Relaxed structures: ZnIn2O4

In ZnIn2O4, a fraction x of the Zn atoms was replaced by Cd. Every composition used one cell of 14 atoms with 2 of these sites, and the atoms and the lattice relaxed.

ZnIn2O4 (Fd-3m), relaxed in PBE+D3(BJ) (CP2K):
{"group": "Fd-3m", "origin": 2, "cell": {"a": 9.022}, "sites": [["In", "16d", 0, 0, 0.5], ["O", "32e", 0.0055, 0.0055, 0.7445], ["Zn", "8a", 0.125, 0.125, 0.125]]}

ZnCdIn4O8 (F-43m), relaxed in PBE+D3(BJ) (CP2K):
{"group": "F-43m", "cell": {"a": 9.167}, "sites": [["Cd", "4c", 0.25, 0.25, 0.25], ["In", "16e", 0.1254, 0.1254, 0.8746], ["O", "16e", 0.1126, 0.1126, 0.1126], ["O", "16e", 0.131, 0.131, 0.631], ["Zn", "4b", 0, 0, 0.5]]}
